Relaxed structures: Sn2Si4C3Ge3

In Sn2Si4C3Ge3, every Sn atom was replaced by Hf, Ta or Pb. Each began in the structure of Sn2Si4C3Ge3, and the atoms and the lattice relaxed within its symmetry.

Sn2Si4C3Ge3 (P3m1), unstable to distortion according to a learned potential, relaxed in rev-vdW-DF2 (VASP):
{"group": "P3m1", "cell": {"a": 3.375, "c": 20.978}, "sites": [["C", "1b", "1/3", "2/3", 0.105], ["C", "1c", "2/3", "1/3", 0.2216], ["C", "1c", "2/3", "1/3", 0.5085], ["Ge", "1a", 0, 0, 0.3689], ["Ge", "1a", 0, 0, 0.9315], ["Ge", "1b", "1/3", "2/3", 0.6633], ["Si", "1a", 0, 0, 0.4834], ["Si", "1b", "1/3", "2/3", 0.1917], ["Si", "1c", "2/3", "1/3", 0.3107], ["Si", "1c", "2/3", "1/3", 0.6005], ["Sn", "1a", 0, 0, 0.0616], ["Sn", "1b", "1/3", "2/3", 0.7994]]}

Hf2Si4C3Ge3 (P3m1), unstable to distortion according to a learned potential, relaxed in rev-vdW-DF2 (VASP):
{"group": "P3m1", "cell": {"a": 3.305, "c": 20.488}, "sites": [["C", "1b", "1/3", "2/3", 0.0962], ["C", "1c", "2/3", "1/3", 0.217], ["C", "1c", "2/3", "1/3", 0.5133], ["Ge", "1a", 0, 0, 0.3705], ["Ge", "1a", 0, 0, 0.9189], ["Ge", "1b", "1/3", "2/3", 0.6795], ["Hf", "1a", 0, 0, 0.0503], ["Hf", "1b", "1/3", "2/3", 0.8106], ["Si", "1a", 0, 0, 0.4881], ["Si", "1b", "1/3", "2/3", 0.1858], ["Si", "1c", "2/3", "1/3", 0.3082], ["Si", "1c", "2/3", "1/3", 0.6078]]}

Ta2Si4C3Ge3 (P3m1), unstable to distortion according to a learned potential, relaxed in rev-vdW-DF2 (VASP):
{"group": "P3m1", "cell": {"a": 3.225, "c": 20.297}, "sites": [["C", "1b", "1/3", "2/3", 0.0911], ["C", "1c", "2/3", "1/3", 0.2132], ["C", "1c", "2/3", "1/3", 0.5158], ["Ge", "1a", 0, 0, 0.3711], ["Ge", "1a", 0, 0, 0.9171], ["Ge", "1b", "1/3", "2/3", 0.6888], ["Si", "1a", 0, 0, 0.49], ["Si", "1b", "1/3", "2/3", 0.1821], ["Si", "1c", "2/3", "1/3", 0.3051], ["Si", "1c", "2/3", "1/3", 0.6111], ["Ta", "1a", 0, 0, 0.0459], ["Ta", "1b", "1/3", "2/3", 0.815]]}

Pb2Si4C3Ge3 (P3m1), unstable to distortion according to a learned potential, relaxed in rev-vdW-DF2 (VASP):
{"group": "P3m1", "cell": {"a": 3.419, "c": 21.234}, "sites": [["C", "1b", "1/3", "2/3", 0.1105], ["C", "1c", "2/3", "1/3", 0.2251], ["C", "1c", "2/3", "1/3", 0.5073], ["Ge", "1a", 0, 0, 0.369], ["Ge", "1a", 0, 0, 0.9295], ["Ge", "1b", "1/3", "2/3", 0.6586], ["Pb", "1a", 0, 0, 0.0614], ["Pb", "1b", "1/3", "2/3", 0.7962], ["Si", "1a", 0, 0, 0.4819], ["Si", "1b", "1/3", "2/3", 0.1955], ["Si", "1c", "2/3", "1/3", 0.3131], ["Si", "1c", "2/3", "1/3", 0.5981]]}
